Relaxed structures: In4P2NSb

The amount of Sn in In4P2NSb was varied, by putting it in place of one In atom (next to 2 N) in cells of 32, 16 and 8 atoms. In each cell the atoms and the lattice relaxed.

Sn substituting for In (next to 2 N) in In4P2NSb (Pmm2), 6.25% Sn, relaxed in PBE (VASP):
{"group": "Fmm2", "cell": {"a": 8.397, "b": 16.659, "c": 23.503}, "sites": [["In", "4a", 0, 0, 0.3222], ["In", "4a", 0, 0, 0.5362], ["In", "4a", 0, 0, 0.8215], ["In", "8c", 0, 0.249, 0.3216], ["In", "8c", 0, 0.2492, 0.5338], ["In", "16e", 0.2477, 0.1253, 0.9487], ["In", "16e", 0.248, 0.1246, 0.6933], ["N", "8b", 0.25, 0.25, 0.4913], ["N", "8d", 0.2402, 0, 0.9936], ["P", "8b", 0.25, 0.25, 0.2575], ["P", "8c", 0, 0.1243, 0.3865], ["P", "8c", 0, 0.1255, 0.8847], ["P", "8d", 0.2493, 0, 0.2578], ["Sb", "8c", 0, 0.1261, 0.6152], ["Sb", "8c", 0, 0.1278, 0.1153], ["Sn", "4a", 0, 0, 0.0374]]}

Sn substituting for In (next to 2 N) in In4P2NSb (Pmm2), 12.5% Sn, relaxed in PBE (VASP):
16
Lattice="-4.2124 4.1552 0 4.2124 4.1552 0 0 -4.1552 -11.775" pbc="T T T"
P 0 0.019 -11.526
P 0 4.136 -11.526
In -2.106 0 -10.04
In 2.106 0 -10.04
N -2.175 2.078 -8.99
N 2.175 2.078 -8.99
In 0 2.078 -8.071
Sn 0 -2.078 -7.972
Sb 0 0.048 -6.114
Sb 0 4.107 -6.114
In -2.106 4.155 -4.277
In 2.106 4.155 -4.277
P -2.094 2.078 -2.76
P 2.094 2.078 -2.76
In 0 6.233 -1.278
In 0 2.078 -1.237

Sn substituting for In (next to 2 N) in In4P2NSb (Pmm2), 25% Sn, relaxed in PBE (VASP):
8
Lattice="0 -4.125 0 -4.2745 0 0 0 0 -11.7551" pbc="T T T"
P 0 0 -11.5
In -2.137 0 -10.032
N -2.137 -2.063 -8.939
Sn 0 -2.063 -8.058
Sb 0 0 -6.088
In -2.137 0 -4.272
P -2.137 -2.063 -2.745
In 0 -2.063 -1.264

Sn substituting for In (next to 2 N) in In4P2NSb (Pmm2), 25% Sn, relaxed in r2SCAN (VASP):
8
Lattice="0 -4.0846 0 -4.2435 0 0 0 0 -11.6027" pbc="T T T"
P 0 0 -11.343
In -2.122 0 -9.89
N -2.122 -2.042 -8.816
Sn 0 -2.042 -7.964
Sb 0 0 -6.016
In -2.122 0 -4.225
P -2.122 -2.042 -2.71
In 0 -2.042 -1.247
